Relaxed structures: GeF2

The crystal structure of GeF2 was changed from Pnma to fluorite, P212121 or rutile. The composition was held, and the atoms and the lattice relaxed within each structure's symmetry.

GeF2 (Pnma), unstable to distortion according to a learned potential, relaxed in rev-vdW-DF2 (VASP):
{"group": "Pnma", "cell": {"a": 8.33, "b": 5.313, "c": 4.326}, "sites": [["F", "4a", 0, 0, 0], ["F", "4c", 0.2162, 0.75, 0.4783], ["Ge", "4c", 0.1159, 0.25, 0.2614]]}

GeF2 (Fm-3m), unstable to distortion according to a learned potential, relaxed in rev-vdW-DF2 (VASP):
{"group": "Fm-3m", "cell": {"a": 5.497}, "sites": [["F", "8c", 0.25, 0.25, 0.25], ["Ge", "4a", 0, 0, 0]]}

GeF2 (P212121), relaxed in rev-vdW-DF2 (VASP):
{"group": "P2_12_12_1", "cell": {"a": 4.582, "b": 5.185, "c": 7.954}, "sites": [["F", "4a", 0.0391, 0.6066, 0.5359], ["F", "4a", 0.0792, 0.2291, 0.2927], ["Ge", "4a", 0.249, 0.9876, 0.6236]]}

GeF2 (P42/mnm), unstable to distortion according to a learned potential, relaxed in rev-vdW-DF2 (VASP):
{"group": "P4_2/mnm", "cell": {"a": 5.168, "c": 3.559}, "sites": [["F", "4f", 0.1966, 0.8034, 0.5], ["Ge", "2a", 0, 0, 0]]}
